Hf4Si5Ge3 (Cm)

Hf4Si5Ge3 was derived from ZrSi2 (Cmcm) by replacing 37.5% of the Si by Ge in an ordered pattern, then replacing Zr by Hf.

Structure relaxed by r2SCAN in our DFT code. Relaxed separately: PBEsol (our DFT code) and the machine-learned potential PET-OMat-S.

Computing times, on virtual CPUs of a shared AMD EPYC server
Method | k-points | One run
r2SCAN (our DFT code) | 6×6×4 | 2.4 min on 1 CPU
r2SCAN (GPAW) | 6×6×4 | not given
PBEsol (our DFT code) | 6×6×4 | 85 s on 1 CPU
rMS-RPBEl (VASP) | 6×6×4 | not given
revTPSS (VASP) | 6×6×4 | not given
HSE06 (our DFT code) | 6×6×4 | 2.2 min on 6 CPUs
PET-OMat-S | n/a | under 1 s on 1 CPU
One run is the wall time to compute the 12-atom cell from scratch, at fixed geometry with those k-points, plus any analysis of its bands, orbitals and charges, which differs between methods.

The density of states is a broadened average over interpolated bands, and can be 20% or more from the value at the Fermi level itself.

The crystal is monoclinic (Cm). Its primitive cell in extended XYZ format, in Å:
12
Lattice="-3.7042 -0.0004 -3.6715 3.7042 0.0004 -3.6715 -1.8528 -7.4145 0" pbc="T T T"
Si 1.851 -0.849 -2.756
Si -1.853 -0.849 -2.751
Si -0.002 -3.703 -6.425
Si -0.002 -3.703 -2.754
Si -1.85 -3.693 -4.589
Ge 0.008 -6.603 -4.589
Ge -3.711 -6.604 -4.589
Ge 1.853 -3.693 -4.589
Hf -1.851 -5.807 -6.41
Hf -1.851 -5.807 -2.769
Hf -0.014 -1.587 -4.589
Hf 0.011 -1.588 -0.918

Property | Method and value
Formation energy (eV/atom) | r2SCAN gives −0.515, PBEsol gives −0.611, PET-OMat-S gives −0.505
Volume per atom (Å³) | r2SCAN gives 16.81, PBEsol gives 16.45, PET-OMat-S gives 17.05
Bulk modulus (GPa) | PBEsol gives 132, PET-OMat-S gives 117
Density of states within 0.4 eV of E_F (states/eV per atom) | r2SCAN gives 0.28, PBEsol gives 0.30
Shear modulus (GPa) | PBEsol gives 90, PET-OMat-S gives 73
Debye temperature from elasticity (K) | PBEsol gives 410, PET-OMat-S gives 371

It has no band gap in r2SCAN. It has none in HSE06 either.

At 0 K, PBEsol finds no imaginary vibration at the zone centre.